Orthorhombic Ir3Co13 from first principles

This crystal was built from Rh3Co13 (Cmm2; itself made from Co by substitution) by replacing Rh by Ir.

VASP relaxed the cell in PBEsol, with PBE PAW potentials (Co, Ir), a 500 eV cutoff, Gaussian smearing of 0.1 eV. That geometry also served for r2SCAN (GPAW). A copy was also relaxed with the machine-learned potential MACE-MPA-0.

Computing times, on virtual CPUs of a shared Intel Xeon server
Method | k-points | One run
PBEsol (VASP) | 7×7×4 | not given
r2SCAN (GPAW) | 7×7×4 | 43 min on 8 CPUs
MACE-MPA-0 | n/a | under 1 s on 1 CPU
One run is the wall time to compute the 16-atom cell from scratch, at fixed geometry with those k-points, plus any analysis of its bands, orbitals and charges, which differs between methods.

The density of states is a broadened average over interpolated bands, and can be 20% or more from the value at the Fermi level itself. The spins were started parallel, and another order may lie lower. A review of the runs doubts the formation energy from r2SCAN (GPAW), as the result may owe much to the strain of another method's geometry.

The crystal is orthorhombic (Cmm2). Its primitive cell in fractional coordinates:
a, b, c = 4.776, 4.776, 8.649 Å; α, β, γ = 90°, 90°, 115.47°
Co 0.7481 0.7481 0.824
Co 0 0 0.5826
Co 0 0.5 0.6558
Co 0.2461 0.2461 0.3416
Co 0.25 0.75 0.4163
Co 0.5 0 0.1764
Co 0.2519 0.2519 0.824
Co 0.5 0.5 0.5817
Co 0.5 0 0.6558
Co 0.7539 0.7539 0.3416
Co 0.75 0.25 0.4163
Co 0 0 0.0929
Co 0 0.5 0.1764
Ir 0.7541 0.2459 0.9111
Ir 0.5 0.5 0.0924
Ir 0.2459 0.7541 0.9111

Property | PBEsol | MACE-MPA-0 | r2SCAN
Formation energy (eV/atom) | 0.025 | 0.028 | n/a
Spin moment per atom (μB) | 1.25 | n/a | 1.54
Volume per atom (Å³) | 11.13 | 11.69 | n/a
Bulk modulus (GPa) | n/a | 221 | n/a
Density of states within 0.4 eV of E_F (states/eV per atom) | 1.17 | n/a | 0.87

It has no band gap in PBEsol, and the states at the Fermi level are mainly Co d.

At 0 K, MACE-MPA-0 finds no imaginary vibration in a supercell of 64 atoms. In PBEsol it is unstable against its elements.